Crystal record: BaPbHf2O6 (Imm2)

The starting structure is a calculated one, made by putting other elements into a structure from the Materials Project or the Crystallography Open Database and relaxing it with the learned potential PET-OMat.

The geometry is from HSE06 (our DFT code, 420 eV cutoff) under symmetry constraints. Values from r2SCAN (our DFT code) and the machine-learned potential SevenNet-0+D3(BJ) follow a separate relaxation.

Computing times, on virtual CPUs of a shared AMD EPYC server
Method | k-points | One run
HSE06 (our DFT code) | 6×6×6 | 3.5 min on 4 CPUs
HSE06 (VASP) | 3×3×3 | not given
r2SCAN (our DFT code) | 6×6×6 | 2.2 min on 1 CPU
r2SCAN+rVV10 (our DFT code) | 6×6×6 | 59 s on 1 CPU
RS-DDH+SOC (our DFT code) | 4×4×4 | 5.4 min on 6 CPUs
HSE06+BSE (VASP) | 5×5×5 | not given
SevenNet-0+D3(BJ) | n/a | under 1 s on 1 CPU
One run is the wall time to compute the 10-atom cell from scratch, at fixed geometry with those k-points, plus any analysis of its bands, orbitals and charges, which differs between methods. One run of RS-DDH+SOC (our DFT code) leaves out the run for its permittivity. Semilocal runs correct the energies, forces and stresses of HSE06 (VASP) for a coarse k-mesh, and a single run's time leaves them out. The time of a method with +BSE in its name includes its semilocal bands and screening, but not the run whose gap it borrows.

Spin-orbit coupling is left out of the properties listed below, though the crystal holds Pb.

data_BaPbHf2O6
_symmetry_space_group_name_H-M 'Imm2'
_symmetry_Int_Tables_number 44
_cell_length_a 5.876
_cell_length_b 8.3
_cell_length_c 5.935
_cell_angle_alpha 90
_cell_angle_beta 90
_cell_angle_gamma 90
loop_
_atom_site_label
_atom_site_fract_x
_atom_site_fract_y
_atom_site_fract_z
O1 0 0 0.4601
O2 0 0.5 0.477
O3 0.2428 0.2658 0.2282
Ba1 0 0 0.0023
Hf1 0 0.2464 0.4965
Pb1 0 0.5 0.0631

Hf has 6 O at 2.05 to 2.14 Å; Pb has 5 O at 2.46 to 2.60 Å.

Property | HSE06 | r2SCAN | SevenNet-0+D3(BJ)
Band gap (eV) | 4.89 | 4.17 | n/a
Formation energy (eV/atom) | −3.010 | −3.204 | −3.092
Volume per atom (Å³) | 14.47 | 14.47 | 14.47
Harmonic-mean electron mass (m_e) | n/a | 0.427 | n/a
Harmonic-mean hole mass (m_e) | n/a | 1.19 | n/a
Highest TO phonon at Γ (cm⁻¹) | n/a | n/a | 800

In HSE06 the gap is indirect. Excitons were added by the Bethe-Salpeter equation (HSE06+BSE, in VASP), on PBEsol bands moved rigidly to the gap of HSE06. The equation's k-mesh and limited bands can put its refractive index 5% off, or 10% near the absorption edge. HSE06's gap is often 1 to 3 eV too narrow in a wide-gap crystal, and about 1 eV in a thin film, which puts the excitons too low by as much, and an index up to 15% too high. In HSE06+BSE, the mean refractive index at 589 nm is 2.39.

A sample of this composition has been made, with a cell that fits Pm-3m (Ma et al., 2022).

At 0 K, PBEsol in our DFT code finds a vibration that is very soft or unstable.